Relaxed structures: SrAg2Zn

In SrAg2Zn, every Sr atom was replaced by Ba or La. Each began in the structure of SrAg2Zn, and the atoms and the lattice relaxed within its symmetry.

SrAg2Zn (R-3m), relaxed in rev-vdW-DF2 (VASP):
{"group": "R-3m", "cell": {"a": 4.586, "c": 15.77}, "sites": [["Ag", "6c", 0, 0, 0.2034], ["Sr", "3a", 0, 0, 0], ["Zn", "3b", 0, 0, 0.5]]}

SrAg2Zn (R-3m), relaxed in N12 (VASP):
{"group": "R-3m", "cell": {"a": 4.593, "c": 15.646}, "sites": [["Ag", "6c", 0, 0, 0.2029], ["Sr", "3a", 0, 0, 0], ["Zn", "3b", 0, 0, 0.5]]}

SrAg2Zn (R-3m), relaxed in LAK (VASP):
{"group": "R-3m", "cell": {"a": 4.719, "c": 16.175}, "sites": [["Ag", "6c", 0, 0, 0.2033], ["Sr", "3a", 0, 0, 0], ["Zn", "3b", 0, 0, 0.5]]}

SrAg2Zn (R-3m), relaxed in HSE06 (our DFT code):
{"group": "R-3m", "cell": {"a": 4.646, "c": 16.138}, "sites": [["Ag", "6c", 0, 0, 0.199], ["Sr", "3a", 0, 0, 0], ["Zn", "3b", 0, 0, 0.5]]}

BaAg2Zn (R-3m), relaxed in PBEsol (our DFT code):
{"group": "R-3m", "cell": {"a": 4.592, "c": 16.63}, "sites": [["Ag", "6c", 0, 0, 0.1967], ["Ba", "3a", 0, 0, 0], ["Zn", "3b", 0, 0, 0.5]]}

BaAg2Zn (R-3m), relaxed in rev-vdW-DF2 (VASP):
{"group": "R-3m", "cell": {"a": 4.65, "c": 16.624}, "sites": [["Ag", "6c", 0, 0, 0.1997], ["Ba", "3a", 0, 0, 0], ["Zn", "3b", 0, 0, 0.5]]}

BaAg2Zn (R-3m), relaxed in N12 (VASP):
{"group": "R-3m", "cell": {"a": 4.66, "c": 16.601}, "sites": [["Ag", "6c", 0, 0, 0.1976], ["Ba", "3a", 0, 0, 0], ["Zn", "3b", 0, 0, 0.5]]}

BaAg2Zn (R-3m), relaxed in LAK (VASP):
{"group": "R-3m", "cell": {"a": 4.812, "c": 17.107}, "sites": [["Ag", "6c", 0, 0, 0.1992], ["Ba", "3a", 0, 0, 0], ["Zn", "3b", 0, 0, 0.5]]}

BaAg2Zn (R-3m), relaxed in HSE06 (our DFT code):
{"group": "R-3m", "cell": {"a": 4.709, "c": 17.081}, "sites": [["Ag", "6c", 0, 0, 0.1953], ["Ba", "3a", 0, 0, 0], ["Zn", "3b", 0, 0, 0.5]]}

LaAg2Zn (R-3m), relaxed in rev-vdW-DF2 (VASP):
{"group": "R-3m", "cell": {"a": 4.639, "c": 14.387}, "sites": [["Ag", "6c", 0, 0, 0.2148], ["La", "3a", 0, 0, 0], ["Zn", "3b", 0, 0, 0.5]]}

LaAg2Zn (R-3m), relaxed in N12 (VASP):
{"group": "R-3m", "cell": {"a": 4.627, "c": 14.448}, "sites": [["Ag", "6c", 0, 0, 0.2129], ["La", "3a", 0, 0, 0], ["Zn", "3b", 0, 0, 0.5]]}

LaAg2Zn (R-3m), relaxed in LAK (VASP):
{"group": "R-3m", "cell": {"a": 4.778, "c": 14.794}, "sites": [["Ag", "6c", 0, 0, 0.2143], ["La", "3a", 0, 0, 0], ["Zn", "3b", 0, 0, 0.5]]}

LaAg2Zn (R-3m), relaxed in HSE06 (our DFT code):
{"group": "R-3m", "cell": {"a": 4.681, "c": 14.57}, "sites": [["Ag", "6c", 0, 0, 0.2125], ["La", "3a", 0, 0, 0], ["Zn", "3b", 0, 0, 0.5]]}

LaAg2Zn (R-3m), held on the lattice of SrAg2Zn, relaxed in r2SCAN (our DFT code):
{"group": "R-3m", "cell": {"a": 4.574, "c": 16.067}, "sites": [["Ag", "6c", 0, 0, 0.2062], ["La", "3a", 0, 0, 0], ["Zn", "3b", 0, 0, 0.5]]}

LaAg2Zn (R-3m), held on the lattice of SrAg2Zn, relaxed in PBEsol (our DFT code):
{"group": "R-3m", "cell": {"a": 4.535, "c": 15.807}, "sites": [["Ag", "6c", 0, 0, 0.2061], ["La", "3a", 0, 0, 0], ["Zn", "3b", 0, 0, 0.5]]}

LaAg2Zn (R-3m), held on the lattice of SrAg2Zn, relaxed in rev-vdW-DF2 (VASP):
{"group": "R-3m", "cell": {"a": 4.585, "c": 15.773}, "sites": [["Ag", "6c", 0, 0, 0.2092], ["La", "3a", 0, 0, 0], ["Zn", "3b", 0, 0, 0.5]]}

LaAg2Zn (R-3m), held on the lattice of SrAg2Zn, relaxed in N12 (VASP):
{"group": "R-3m", "cell": {"a": 4.593, "c": 15.645}, "sites": [["Ag", "6c", 0, 0, 0.2062], ["La", "3a", 0, 0, 0], ["Zn", "3b", 0, 0, 0.5]]}

LaAg2Zn (R-3m), held on the lattice of SrAg2Zn, relaxed in LAK (VASP):
{"group": "R-3m", "cell": {"a": 4.719, "c": 16.18}, "sites": [["Ag", "6c", 0, 0, 0.2087], ["La", "3a", 0, 0, 0], ["Zn", "3b", 0, 0, 0.5]]}

LaAg2Zn (R-3m), held on the lattice of SrAg2Zn, relaxed in HSE06 (our DFT code):
{"group": "R-3m", "cell": {"a": 4.646, "c": 16.138}, "sites": [["Ag", "6c", 0, 0, 0.2052], ["La", "3a", 0, 0, 0], ["Zn", "3b", 0, 0, 0.5]]}
